Relaxed structures: YGeS

In YGeS, every Y atom was replaced by Sc, In, Er or Lu. Each began in the structure of YGeS, and the atoms and the lattice relaxed within its symmetry.

YGeS (P4/nmm), relaxed in AM05+U (VASP):
{"group": "P4/nmm", "origin": 2, "cell": {"a": 3.739, "c": 8.686}, "sites": [["Ge", "2a", 0.25, 0.75, 0], ["S", "2c", 0.25, 0.25, 0.3762], ["Y", "2c", 0.25, 0.25, 0.7029]]}

YGeS (P4/nmm), relaxed in HSE06 (our DFT code):
{"group": "P4/nmm", "origin": 2, "cell": {"a": 3.767, "c": 8.798}, "sites": [["Ge", "2a", 0.25, 0.75, 0], ["S", "2c", 0.25, 0.25, 0.3774], ["Y", "2c", 0.25, 0.25, 0.7032]]}

ScGeS (P4/nmm), relaxed in AM05+U (VASP):
{"group": "P4/nmm", "origin": 2, "cell": {"a": 3.589, "c": 8.222}, "sites": [["Ge", "2a", 0.25, 0.75, 0], ["S", "2c", 0.25, 0.25, 0.3774], ["Sc", "2c", 0.25, 0.25, 0.7024]]}

ScGeS (P4/nmm), relaxed in HSE06 (our DFT code):
{"group": "P4/nmm", "origin": 2, "cell": {"a": 3.609, "c": 8.322}, "sites": [["Ge", "2a", 0.25, 0.75, 0], ["S", "2c", 0.25, 0.25, 0.3784], ["Sc", "2c", 0.25, 0.25, 0.7017]]}

InGeS (P4/nmm), unstable to distortion according to a learned potential, relaxed in AM05+U (VASP):
{"group": "P4/nmm", "origin": 2, "cell": {"a": 3.729, "c": 8.916}, "sites": [["Ge", "2a", 0.25, 0.75, 0], ["In", "2c", 0.25, 0.25, 0.6894], ["S", "2c", 0.25, 0.25, 0.3769]]}

InGeS (P4/nmm), unstable to distortion according to a learned potential, relaxed in r2SCAN (our DFT code):
{"group": "P4/nmm", "origin": 2, "cell": {"a": 3.735, "c": 9.137}, "sites": [["Ge", "2a", 0.25, 0.75, 0], ["In", "2c", 0.25, 0.25, 0.6872], ["S", "2c", 0.25, 0.25, 0.3771]]}

InGeS (P4/nmm), unstable to distortion according to a learned potential, relaxed in HSE06 (our DFT code):
{"group": "P4/nmm", "origin": 2, "cell": {"a": 3.745, "c": 9.035}, "sites": [["Ge", "2a", 0.25, 0.75, 0], ["In", "2c", 0.25, 0.25, 0.6856], ["S", "2c", 0.25, 0.25, 0.375]]}

ErGeS (P4/nmm), spin-polarized, relaxed in r2SCAN (our DFT code):
{"group": "P4/nmm", "origin": 2, "cell": {"a": 3.748, "c": 8.751}, "sites": [["Er", "2c", 0.25, 0.25, 0.7016], ["Ge", "2a", 0.25, 0.75, 0], ["S", "2c", 0.25, 0.25, 0.3746]]}

ErGeS (P4/nmm), spin-polarized, relaxed in HSE06 (our DFT code):
{"group": "P4/nmm", "origin": 2, "cell": {"a": 3.746, "c": 8.725}, "sites": [["Er", "2c", 0.25, 0.25, 0.7035], ["Ge", "2a", 0.25, 0.75, 0], ["S", "2c", 0.25, 0.25, 0.3766]]}

LuGeS (P4/nmm), relaxed in AM05+U (VASP):
{"group": "P4/nmm", "origin": 2, "cell": {"a": 3.677, "c": 8.494}, "sites": [["Ge", "2a", 0.25, 0.75, 0], ["Lu", "2c", 0.25, 0.25, 0.7042], ["S", "2c", 0.25, 0.25, 0.3779]]}

LuGeS (P4/nmm), relaxed in HSE06 (our DFT code):
{"group": "P4/nmm", "origin": 2, "cell": {"a": 3.715, "c": 8.637}, "sites": [["Ge", "2a", 0.25, 0.75, 0], ["Lu", "2c", 0.25, 0.25, 0.704], ["S", "2c", 0.25, 0.25, 0.3786]]}

InGeS (P4/nmm), held on the lattice of YGeS, relaxed in PBEsol (our DFT code):
{"group": "P4/nmm", "origin": 2, "cell": {"a": 3.735, "c": 8.683}, "sites": [["Ge", "2a", 0.25, 0.75, 0], ["In", "2c", 0.25, 0.25, 0.6894], ["S", "2c", 0.25, 0.25, 0.3759]]}

InGeS (P4/nmm), held on the lattice of YGeS, relaxed in AM05+U (VASP):
{"group": "P4/nmm", "origin": 2, "cell": {"a": 3.739, "c": 8.686}, "sites": [["Ge", "2a", 0.25, 0.75, 0], ["In", "2c", 0.25, 0.25, 0.6895], ["S", "2c", 0.25, 0.25, 0.3757]]}

InGeS (P4/nmm), held on the lattice of YGeS, relaxed in r2SCAN (our DFT code):
{"group": "P4/nmm", "origin": 2, "cell": {"a": 3.77, "c": 8.832}, "sites": [["Ge", "2a", 0.25, 0.75, 0], ["In", "2c", 0.25, 0.25, 0.6858], ["S", "2c", 0.25, 0.25, 0.3764]]}

InGeS (P4/nmm), held on the lattice of YGeS, relaxed in HSE06 (our DFT code):
{"group": "P4/nmm", "origin": 2, "cell": {"a": 3.767, "c": 8.8}, "sites": [["Ge", "2a", 0.25, 0.75, 0], ["In", "2c", 0.25, 0.25, 0.6851], ["S", "2c", 0.25, 0.25, 0.3737]]}
